Relaxed structures: PbSnSTe

In PbSnSTe, one Te atom in 7 was replaced by As or Bi. All runs used one cell of 28 atoms, in which the atoms and the lattice relaxed.

PbSnSTe (R3m), relaxed in r2SCAN (VASP):
{"group": "R3m", "cell": {"a": 4.366, "c": 21.541}, "sites": [["Pb", "3a", 0, 0, 0.5129], ["S", "3a", 0, 0, 0.248], ["Sn", "3a", 0, 0, 0.9951], ["Te", "3a", 0, 0, 0.744]]}

PbSnSTe (R3m), relaxed in PBE (Quantum ESPRESSO):
{"group": "R3m", "cell": {"a": 4.39, "c": 21.55}, "sites": [["Pb", "3a", 0, 0, 0.4887], ["S", "3a", 0, 0, 0.7502], ["Sn", "3a", 0, 0, 0.0064], ["Te", "3a", 0, 0, 0.2546]]}

As substituting for Te in PbSnSTe (R3m), 1 in 7, relaxed in r2SCAN (VASP):
{"group": "R3", "cell": {"a": 11.459, "c": 21.499}, "sites": [["As", "3a", 0, 0, 0.0305], ["Pb", "3a", 0, 0, 0.7979], ["Pb", "9b", 0.05, 0.8078, 0.4659], ["Pb", "9b", 0.1505, 0.4351, 0.7956], ["S", "3a", 0, 0, 0.5321], ["S", "9b", 0.0528, 0.8168, 0.2], ["S", "9b", 0.1389, 0.4294, 0.5328], ["Sn", "3a", 0, 0, 0.2787], ["Sn", "9b", 0.0446, 0.8269, 0.956], ["Sn", "9b", 0.1414, 0.4244, 0.2786], ["Te", "9b", 0.0465, 0.8094, 0.6949], ["Te", "9b", 0.1429, 0.4283, 0.0299]]}

As substituting for Te in PbSnSTe (R3m), 1 in 7, relaxed in PBE (Quantum ESPRESSO):
{"group": "R3", "cell": {"a": 11.544, "c": 21.442}, "sites": [["As", "3a", 0, 0, 0.3177], ["Pb", "3a", 0, 0, 0.0821], ["Pb", "9b", 0.0493, 0.8073, 0.7502], ["Pb", "9b", 0.1512, 0.4367, 0.0796], ["S", "3a", 0, 0, 0.8195], ["S", "9b", 0.0514, 0.8156, 0.4872], ["S", "9b", 0.1415, 0.4313, 0.8207], ["Sn", "3a", 0, 0, 0.5634], ["Sn", "9b", 0.044, 0.8266, 0.2396], ["Sn", "9b", 0.1417, 0.4246, 0.5631], ["Te", "9b", 0.0465, 0.8094, 0.9817], ["Te", "9b", 0.1432, 0.4285, 0.317]]}

Bi substituting for Te in PbSnSTe (R3m), 1 in 7, relaxed in r2SCAN (VASP):
{"group": "R3", "cell": {"a": 11.554, "c": 21.473}, "sites": [["Bi", "3a", 0, 0, 0.1093], ["Pb", "3a", 0, 0, 0.3452], ["Pb", "9b", 0.0479, 0.2358, 0.0098], ["Pb", "9b", 0.1424, 0.7132, 0.3459], ["S", "3a", 0, 0, 0.6103], ["S", "9b", 0.0538, 0.2341, 0.2748], ["S", "9b", 0.1465, 0.7175, 0.6091], ["Sn", "3a", 0, 0, 0.86], ["Sn", "9b", 0.0503, 0.2396, 0.5297], ["Sn", "9b", 0.1447, 0.7065, 0.8614], ["Te", "9b", 0.047, 0.2391, 0.7796], ["Te", "9b", 0.1427, 0.7133, 0.1148]]}

Bi substituting for Te in PbSnSTe (R3m), 1 in 7, relaxed in PBE (Quantum ESPRESSO):
{"group": "R3", "cell": {"a": 11.614, "c": 21.512}, "sites": [["Bi", "3a", 0, 0, 0.0331], ["Pb", "3a", 0, 0, 0.7961], ["Pb", "9b", 0.0473, 0.8096, 0.4623], ["Pb", "9b", 0.145, 0.4315, 0.7984], ["S", "3a", 0, 0, 0.5349], ["S", "9b", 0.0489, 0.8105, 0.2027], ["S", "9b", 0.1493, 0.4317, 0.5357], ["Sn", "3a", 0, 0, 0.281], ["Sn", "9b", 0.0415, 0.8106, 0.9459], ["Sn", "9b", 0.1446, 0.428, 0.2789], ["Te", "9b", 0.0473, 0.8093, 0.6966], ["Te", "9b", 0.1418, 0.4273, 0.0311]]}
